Relaxed structures: GeSi7

In GeSi7, one Si atom in 28 (site 2 of 3) was replaced by Al, P or Sb. All runs used one cell of 32 atoms, in which the atoms and the lattice relaxed.

Al substituting for Si (site 2 of 3) in GeSi7 (I-42m), 1 in 28, relaxed in r2SCAN (VASP):
{"group": "I-4", "cell": {"a": 7.732, "c": 22.028}, "sites": [["Al", "2b", 0, 0, 0.5], ["Ge", "8g", 0.2469, 0.2483, 0.1256], ["Si", "2a", 0, 0, 0], ["Si", "2c", 0, 0.5, 0.25], ["Si", "2d", 0, 0.5, 0.75], ["Si", "4e", 0, 0, 0.2525], ["Si", "4f", 0, 0.5, 0.0005], ["Si", "8g", 0.0035, 0.7482, 0.6872], ["Si", "8g", 0.0035, 0.2497, 0.9385], ["Si", "8g", 0.0036, 0.7536, 0.1899], ["Si", "8g", 0.0037, 0.2557, 0.4355], ["Si", "8g", 0.2469, 0.7517, 0.1256]]}

Al substituting for Si (site 2 of 3) in GeSi7 (I-42m), 1 in 28, relaxed in PBEsol (GPAW):
{"group": "I-4", "cell": {"a": 7.736, "c": 22.038}, "sites": [["Al", "2b", 0, 0, 0.5], ["Ge", "8g", 0.2467, 0.2481, 0.1255], ["Si", "2a", 0, 0, 0], ["Si", "2c", 0, 0.5, 0.25], ["Si", "2d", 0, 0.5, 0.75], ["Si", "4e", 0, 0, 0.2529], ["Si", "4f", 0, 0.5, 0.0005], ["Si", "8g", 0.0038, 0.754, 0.1901], ["Si", "8g", 0.0039, 0.7479, 0.6871], ["Si", "8g", 0.0039, 0.2497, 0.9387], ["Si", "8g", 0.0041, 0.2557, 0.4355], ["Si", "8g", 0.2465, 0.7519, 0.1256]]}

P substituting for Si (site 2 of 3) in GeSi7 (I-42m), 1 in 28, relaxed in r2SCAN (VASP):
{"group": "I-4", "cell": {"a": 7.735, "c": 21.65}, "sites": [["Ge", "8g", 0.2473, 0.2496, 0.6246], ["P", "2b", 0, 0, 0.5], ["Si", "2a", 0, 0, 0], ["Si", "2c", 0, 0.5, 0.25], ["Si", "2d", 0, 0.5, 0.75], ["Si", "4e", 0, 0, 0.248], ["Si", "4f", 0, 0.5, 0.5013], ["Si", "8g", 0.0034, 0.2499, 0.439], ["Si", "8g", 0.0038, 0.7513, 0.6891], ["Si", "8g", 0.0038, 0.2497, 0.9381], ["Si", "8g", 0.0038, 0.7468, 0.1869], ["Si", "8g", 0.2472, 0.7506, 0.6245]]}

P substituting for Si (site 2 of 3) in GeSi7 (I-42m), 1 in 28, relaxed in PBEsol (GPAW):
{"group": "I-4", "cell": {"a": 7.737, "c": 21.669}, "sites": [["Ge", "8g", 0.247, 0.2497, 0.6247], ["P", "2b", 0, 0, 0.5], ["Si", "2a", 0, 0, 0], ["Si", "2c", 0, 0.5, 0.25], ["Si", "2d", 0, 0.5, 0.75], ["Si", "4e", 0, 0, 0.2476], ["Si", "4f", 0, 0.5, 0.5014], ["Si", "8g", 0.0037, 0.2496, 0.439], ["Si", "8g", 0.0041, 0.7516, 0.6893], ["Si", "8g", 0.0042, 0.2495, 0.9381], ["Si", "8g", 0.0042, 0.7465, 0.1868], ["Si", "8g", 0.2468, 0.7507, 0.6246]]}

Sb substituting for Si (site 2 of 3) in GeSi7 (I-42m), 1 in 28, relaxed in r2SCAN (VASP):
{"group": "I-4", "cell": {"a": 7.781, "c": 21.895}, "sites": [["Ge", "8g", 0.245, 0.752, 0.8734], ["Sb", "2b", 0, 0, 0.5], ["Si", "2a", 0, 0, 0], ["Si", "2c", 0, 0.5, 0.25], ["Si", "2d", 0, 0.5, 0.75], ["Si", "4e", 0, 0, 0.2519], ["Si", "4f", 0, 0.5, 0.5011], ["Si", "8g", 0.0036, 0.2695, 0.4324], ["Si", "8g", 0.0038, 0.7527, 0.19], ["Si", "8g", 0.0039, 0.749, 0.688], ["Si", "8g", 0.004, 0.2483, 0.9385], ["Si", "8g", 0.2454, 0.2479, 0.8735]]}

Sb substituting for Si (site 2 of 3) in GeSi7 (I-42m), 1 in 28, relaxed in PBEsol (GPAW):
{"group": "I-4", "cell": {"a": 7.786, "c": 21.885}, "sites": [["Ge", "8g", 0.2449, 0.7519, 0.8733], ["Sb", "2b", 0, 0, 0.5], ["Si", "2a", 0, 0, 0], ["Si", "2c", 0, 0.5, 0.25], ["Si", "2d", 0, 0.5, 0.75], ["Si", "4e", 0, 0, 0.2518], ["Si", "4f", 0, 0.5, 0.5013], ["Si", "8g", 0.0038, 0.2693, 0.4325], ["Si", "8g", 0.0043, 0.749, 0.6881], ["Si", "8g", 0.0043, 0.2482, 0.9385], ["Si", "8g", 0.0043, 0.7525, 0.19], ["Si", "8g", 0.2452, 0.248, 0.8735]]}
